Relaxed structures: HfMoN2

One point defect at a time was put into HfMoN2: Mo vacancy (3-fold site); Mo-on-Hf antisite (6-fold site). The perfect cell has 36 atoms. Its lattice was held, and the atoms relaxed.

HfMoN2 (P3), relaxed in r2SCAN (VASP):
{"group": "P3", "cell": {"a": 5.233, "c": 5.82}, "sites": [["Hf", "1a", 0, 0, 0], ["Hf", "1b", "1/3", "2/3", 0.2503], ["Hf", "1b", "1/3", "2/3", 0.7497], ["Mo", "1a", 0, 0, 0.5001], ["Mo", "1c", "2/3", "1/3", 0.2541], ["Mo", "1c", "2/3", "1/3", 0.7457], ["N", "3d", 0.3851, 0.3792, 0.5], ["N", "3d", 0.4043, 0.3947, 0]]}

HfMoN2 (P3), relaxed in PBEsol (VASP):
{"group": "P3", "cell": {"a": 5.204, "c": 5.781}, "sites": [["Hf", "1a", 0, 0, 0], ["Hf", "1b", "1/3", "2/3", 0.2506], ["Hf", "1b", "1/3", "2/3", 0.7494], ["Mo", "1a", 0, 0, 0.4999], ["Mo", "1c", "2/3", "1/3", 0.2533], ["Mo", "1c", "2/3", "1/3", 0.7468], ["N", "3d", 0.3868, 0.0081, 0.5], ["N", "3d", 0.4069, 0.0111, 0]]}

A neutral Mo vacancy (3-fold site) in HfMoN2 (P3), 36-atom cell, relaxed in r2SCAN (VASP):
{"group": "R3", "cell": {"a": 9.064, "c": 17.46}, "sites": [["Hf", "3a", 0, 0, 0.3346], ["Hf", "3a", 0, 0, 0.6643], ["Hf", "3a", 0, 0, 0.9985], ["Hf", "9b", 0.001, 0.3359, 0.5824], ["Hf", "9b", 0.0013, 0.3367, 0.4175], ["Mo", "3a", 0, 0, 0.1653], ["Mo", "3a", 0, 0, 0.5005], ["Mo", "9b", 0.0014, 0.6635, 0.9144], ["Mo", "9b", 0.0015, 0.6638, 0.7527], ["N", "9b", 0.0672, 0.5373, 0], ["N", "9b", 0.0692, 0.5389, 0.6653], ["N", "9b", 0.0693, 0.5411, 0.3352], ["N", "9b", 0.0724, 0.5453, 0.5004], ["N", "9b", 0.0756, 0.5403, 0.1669], ["N", "9b", 0.0797, 0.5396, 0.833]]}

A neutral Mo vacancy (3-fold site) in HfMoN2 (P3), 36-atom cell, relaxed in PBEsol (VASP):
{"group": "R3", "cell": {"a": 9.013, "c": 17.343}, "sites": [["Hf", "3a", 0, 0, 0.3345], ["Hf", "3a", 0, 0, 0.6654], ["Hf", "3a", 0, 0, 0.9975], ["Hf", "9b", 0.0009, 0.3356, 0.5824], ["Hf", "9b", 0.0011, 0.3365, 0.4175], ["Mo", "3a", 0, 0, 0.1653], ["Mo", "3a", 0, 0, 0.5006], ["Mo", "9b", 0.0014, 0.6641, 0.7525], ["Mo", "9b", 0.0015, 0.6637, 0.9146], ["N", "9b", 0.066, 0.5376, 0], ["N", "9b", 0.0676, 0.539, 0.6654], ["N", "9b", 0.0677, 0.5411, 0.335], ["N", "9b", 0.073, 0.546, 0.5004], ["N", "9b", 0.0755, 0.5414, 0.1669], ["N", "9b", 0.0793, 0.5404, 0.833]]}

A neutral Mo-on-Hf antisite (6-fold site) in HfMoN2 (P3), 36-atom cell, relaxed in r2SCAN (VASP):
{"group": "R3", "cell": {"a": 9.064, "c": 17.46}, "sites": [["Hf", "3a", 0, 0, 0.085], ["Hf", "3a", 0, 0, 0.4159], ["Hf", "3a", 0, 0, 0.5829], ["Hf", "3a", 0, 0, 0.7501], ["Hf", "3a", 0, 0, 0.9168], ["Hf", "9b", 0.0004, 0.6667, 0.6665], ["Mo", "3a", 0, 0, 0.2503], ["Mo", "9b", 0.0001, 0.6657, 0.5003], ["Mo", "9b", 0.0002, 0.333, 0.7505], ["Mo", "9b", 0.0012, 0.3358, 0.9163], ["N", "9b", 0.0664, 0.2046, 0.6663], ["N", "9b", 0.0669, 0.2047, 0.0003], ["N", "9b", 0.0681, 0.2013, 0.3308], ["N", "9b", 0.0774, 0.2096, 0.8335], ["N", "9b", 0.0787, 0.2097, 0.4997], ["N", "9b", 0.0802, 0.2073, 0.1688]]}

A neutral Mo-on-Hf antisite (6-fold site) in HfMoN2 (P3), 36-atom cell, relaxed in PBEsol (VASP):
{"group": "R3", "cell": {"a": 9.013, "c": 17.343}, "sites": [["Hf", "3a", 0, 0, 0.0834], ["Hf", "3a", 0, 0, 0.25], ["Hf", "3a", 0, 0, 0.4184], ["Hf", "3a", 0, 0, 0.7494], ["Hf", "3a", 0, 0, 0.9162], ["Hf", "9b", 0.0002, 0.6667, 0.9998], ["Mo", "3a", 0, 0, 0.5836], ["Mo", "9b", 0, 0.6656, 0.8338], ["Mo", "9b", 0.0001, 0.3335, 0.0836], ["Mo", "9b", 0.0007, 0.3323, 0.583], ["N", "9b", 0.065, 0.2049, 0.9997], ["N", "9b", 0.0658, 0.2048, 0.3337], ["N", "9b", 0.0664, 0.2009, 0.664], ["N", "9b", 0.077, 0.2103, 0.1667], ["N", "9b", 0.0783, 0.2105, 0.833], ["N", "9b", 0.0794, 0.2077, 0.5024]]}
